Crystal record: VRe3Te8 (R-3m)

VRe3Te8 was derived from CrMn3Te8 (R-3m) by replacing Cr by V, then replacing Mn by Re.

How was it computed?
We optimised the atoms and lattice with plane-wave rev-vdW-DF2 in VASP, keeping the symmetry. We then ran SCAN+rVV10 (VASP) on the result.

Computing times, on virtual CPUs of a shared AMD EPYC server
Method | k-points | One run
rev-vdW-DF2 (VASP) | 5×5×5 | not given
r2SCAN+rVV10 (VASP) | 5×5×5 | not given
r2SCAN-L (VASP) | 5×5×5 | not given
SCAN+rVV10 (VASP) | 5×5×5 | not given
HSE06 (VASP) | 3×3×3 | not given
PBEsol+DMFT (w2dynamics) | 6×6×6 | 18 min on 8 CPUs
One run is the wall time to compute the 12-atom cell from scratch, at fixed geometry with those k-points, plus any analysis of its bands, orbitals and charges, which differs between methods. DMFT's k-points and times are for primitive cells, which can have fewer atoms, and one run covers its bands and all the iterations of its loop.

A machine-learned potential finds that this structure, once disturbed, distorts and gains at least 251 meV per atom. SCAN+rVV10 is the meta-GGA SCAN with nonlocal correlation for dispersion forces. The density of states is a broadened average over interpolated bands, and can be 20% or more from the value at the Fermi level itself.

Where are the atoms?
Trigonal, R-3m (No. 166, hexagonal axes), with a = 6.950 Å, c = 20.795 Å
V 3b (0, 0, 1/2)
Re 9d (0, 1/2, 1/2)
Te 6c (0, 0, 0.2554), 18h (0.1683, 0.3367, 0.0791)

What is known of its stability?
In rev-vdW-DF2 it is unstable against its elements.

What does the calculation predict?
Method | Formation energy (eV/atom) | Volume per atom (Å³) | Density of states within 0.4 eV of E_F (states/eV per atom)
rev-vdW-DF2 | 0.124 | 24.16 | 0.75
SCAN+rVV10 | n/a | n/a | 0.67

It has no band gap in rev-vdW-DF2, and the states at the Fermi level are mainly Re d and V d. Dynamical mean-field theory (PBEsol+DMFT in w2dynamics; U = 4.9 eV and J = 0.64 eV on V d; a static U of 2 eV on Te p) describes the paramagnet at 600 K. Such results depend on U and J, and some true Mott insulators stay metals. The paramagnet is a Fermi liquid. It has a mass enhancement of 1.2 and no large unscreened d moment.